Relaxed structures: Zr8CN7

One point defect at a time was put into Zr8CN7: Zr vacancy (site 2 of 4); Zr vacancy (site 4 of 4); C interstitial. The perfect cell has 32 atoms. Its lattice was held, and the atoms relaxed.

A neutral Zr vacancy (site 2 of 4) in Zr8CN7 (P-1), 32-atom cell, relaxed in PBE:
31
Lattice="0.4934 -3.2609 -5.6263 -0.4968 -3.2613 5.6263 -10.6777 1.625 -0.003" pbc="T T T"
Zr -1.001 -3.256 -3.852
N -7.731 -1.708 -3.575
Zr -3.793 -1.606 -3.154
C -10.427 -3.267 -2.797
Zr -6.454 -3.264 -2.472
N -2.511 -3.265 -2.124
Zr -9.128 -1.613 -1.787
N -5.164 -4.817 -1.358
N -5.163 -1.711 -1.356
Zr -1.226 -4.898 -1.059
Zr -1.234 -1.625 -1.076
N -7.909 -3.262 -0.695
N -7.977 -0.006 -0.607
Zr -4.051 -0.003 -0.398
Zr -3.918 -3.263 -0.35
N -10.672 -4.882 -0.01
N -10.672 -1.65 -0.007
Zr -6.708 -4.902 0.356
Zr -6.709 -1.627 0.355
N -2.776 -4.91 0.702
N -2.776 -1.618 0.702
Zr -9.5 -0.004 1.047
Zr -9.382 -3.265 1.101
N -5.398 -3.262 1.321
N -5.478 -0.005 1.399
Zr -1.485 -3.268 1.783
N -8.224 -1.562 2.05
Zr -4.297 -1.663 2.473
C -10.91 -3.267 2.812
N -3.014 -3.26 3.521
Zr -9.628 -1.657 3.842

A neutral Zr vacancy (site 4 of 4) in Zr8CN7 (P-1), 32-atom cell, relaxed in PBE:
31
Lattice="0.4934 -3.2609 -5.6263 -0.4968 -3.2613 5.6263 -10.6777 1.625 -0.003" pbc="T T T"
N -10.179 -1.636 -5.616
N -4.911 -3.187 -4.171
Zr -0.979 -3.265 -3.872
N -7.674 -1.632 -3.52
Zr -3.664 -1.634 -3.158
C -10.426 -3.253 -2.825
C -10.425 -0.017 -2.824
Zr -6.462 -3.273 -2.463
N -2.514 -3.28 -2.101
Zr -9.134 -1.635 -1.733
N -5.147 -1.631 -1.491
Zr -1.251 -4.885 -1.069
Zr -1.238 -1.64 -1.061
N -7.965 -3.344 -0.742
N -7.961 0.076 -0.744
Zr -4.053 -3.235 -0.343
Zr -4.057 -0.033 -0.343
N -10.657 -1.636 -0.001
Zr -6.712 -4.896 0.341
N -2.775 -4.893 0.672
N -2.78 -1.632 0.691
Zr -9.378 -3.232 1.061
Zr -9.383 -0.035 1.06
N -5.407 -3.34 1.457
Zr -1.482 -3.256 1.754
N -8.23 -1.637 2.181
Zr -4.292 -1.633 2.423
Zr -6.956 -3.258 3.164
N -3.01 -3.247 3.527
Zr -9.74 -1.635 3.866
N -5.73 -1.638 4.217

A neutral C interstitial in Zr8CN7 (P-1), 32-atom cell, relaxed in PBE:
{"group": "P-1", "cell": {"a": 6.522, "b": 6.522, "c": 10.801, "alpha": 90.01, "beta": 98.61, "gamma": 120.0}, "sites": [["C", "1c", 0, 0.5, 0], ["C", "2i", 0.4716, 0.9156, 0.0375], ["N", "1a", 0, 0, 0], ["N", "1e", 0.5, 0.5, 0], ["N", "2i", 0.0005, 0.7509, 0.5008], ["N", "2i", 0.2384, 0.3444, 0.2581], ["N", "2i", 0.241, 0.864, 0.2562], ["N", "2i", 0.2487, 0.1357, 0.7417], ["N", "2i", 0.2541, 0.6327, 0.7485], ["N", "2i", 0.4996, 0.2483, 0.5005], ["Zr", "2i", 0.1192, 0.5556, 0.3788], ["Zr", "2i", 0.1222, 0.0539, 0.3782], ["Zr", "2i", 0.1295, 0.322, 0.8743], ["Zr", "2i", 0.134, 0.822, 0.8771], ["Zr", "2i", 0.3548, 0.6422, 0.1404], ["Zr", "2i", 0.3741, 0.1724, 0.1232], ["Zr", "2i", 0.3755, 0.446, 0.6204], ["Zr", "2i", 0.3787, 0.9444, 0.6242]]}
